Crystal record: SnGe6Pb (R3m)

SnGe6Pb was modelled from SnGe6Si (R3m; itself made from Ge by substitution) by replacing Si by Pb.

r2SCAN: meta-GGA DFT (our DFT code), gave the structure
LDA: plane-wave DFT (VASP), relaxed for itself
GAM: plane-wave DFT (VASP), relaxed for itself

Computing times, on virtual CPUs of a shared Intel Xeon server
Method | k-points | One run
r2SCAN (our DFT code) | 10×10×10 | 4.6 min on 2 CPUs
LDA (VASP) | 10×10×10 | not given
GAM (VASP) | 10×10×10 | not given
LAK (VASP) | 10×10×10 | not given
HSE06 (our DFT code) | 8×8×8 | 2.6 min on 16 CPUs
One run is the wall time to compute the 8-atom cell from scratch, at fixed geometry with those k-points, plus any analysis of its bands, orbitals and charges, which differs between methods.

A machine-learned potential finds that this structure, once disturbed, distorts and gains at least 31 meV per atom. GAM is a nonseparable gradient functional of the Minnesota family, made for molecules, including those with transition metals. The density of states is a broadened average over interpolated bands, and can be 20% or more from the value at the Fermi level itself.

data_SnGe6Pb
_symmetry_space_group_name_H-M 'R3m'
_symmetry_Int_Tables_number 160
_cell_length_a 4.163
_cell_length_b 4.163
_cell_length_c 42.311
_cell_angle_alpha 90
_cell_angle_beta 90
_cell_angle_gamma 120
loop_
_atom_site_label
_atom_site_fract_x
_atom_site_fract_y
_atom_site_fract_z
Pb1 0 0 0.6935
Ge1 0 0 0.7582
Ge2 0 0 0.4429
Ge3 0 0 0.5015
Ge4 0 0 0.1865
Ge5 0 0 0.245
Ge6 0 0 0.9299
Sn1 0 0 0.9925

At 0 K, r2SCAN finds no imaginary vibration at the zone centre. In r2SCAN it is unstable against its elements.

Formation energy (eV/atom): r2SCAN gives 0.149, LDA gives 0.142, GAM gives 0.160
Volume per atom (Å³): r2SCAN gives 26.46, LDA gives 25.92, GAM gives 29.52
Density of states at E_F (states/eV per atom): r2SCAN gives 0.18, LDA gives 0.22, GAM gives 0.21
Highest phonon at Γ (cm⁻¹): r2SCAN gives 264

It has no band gap in r2SCAN. It has none in HSE06 either. The machine-learned potential PET-OMAD-S has no result, as it relaxes the crystal to another structure.